Computed properties of LaYH2O4 (P-1)

This crystal was derived from LaHO2 (P21/m) by making a 2 + 2 superlattice of La and Y (010) planes (on the ordered crystal's own axes).

How was it computed?
r2SCAN: meta-GGA DFT (VASP), gave the structure
mBJ: DFT with a model potential (VASP), at the r2SCAN geometry
PBEsol: plane-wave DFT (Quantum ESPRESSO), relaxed for itself

Computing times, on virtual CPUs of a shared server
Method | k-points | One run
r2SCAN (VASP) | 7×5×4 | not given
PBEsol (Quantum ESPRESSO) | 7×5×4 | 4.4 min on 8 CPUs
mBJ (VASP) | 7×5×4 | not given
One run is the wall time to compute the 16-atom cell from scratch, at fixed geometry with those k-points, plus any analysis of its bands, orbitals and charges, which differs between methods.

Where are the atoms?
The crystal is triclinic, P-1 (No. 2), with a = 4.370 Å, b = 6.171 Å, c = 7.594 Å, α = 89.7°, β = 89.9°, γ = 71.8°. Its sites are H 2i (0.005, 0.096, 0.142), 2i (0.028, 0.059, 0.616); O 2i (0.246, 0.534, 0.135), 2i (0.231, 0.553, 0.615), 2i (0.235, 0.070, 0.144), 2i (0.252, 0.051, 0.611); Y 2i (0.331, 0.311, 0.382); La 2i (0.669, 0.695, 0.131). La has 7 O at 2.36 to 2.64 Å; Y has 7 O at 2.27 to 2.47 Å.

What does the calculation predict?
Property | r2SCAN | mBJ | PBEsol
Band gap (eV) | 4.44 | 5.10 | 3.86
Formation energy (eV/atom) | −2.854 | n/a | −2.688
Volume per atom (Å³) | 12.16 | n/a | 11.92
Harmonic-mean electron mass (m_e) | 0.597 | n/a | n/a
Harmonic-mean hole mass (m_e) | 2.45 | n/a | n/a

In r2SCAN the gap is indirect; the valence edge is mainly O p.

What is known of its stability?
At 0 K, the machine-learned potential MACE-MPA-0 finds no imaginary vibration in a supercell of 64 atoms.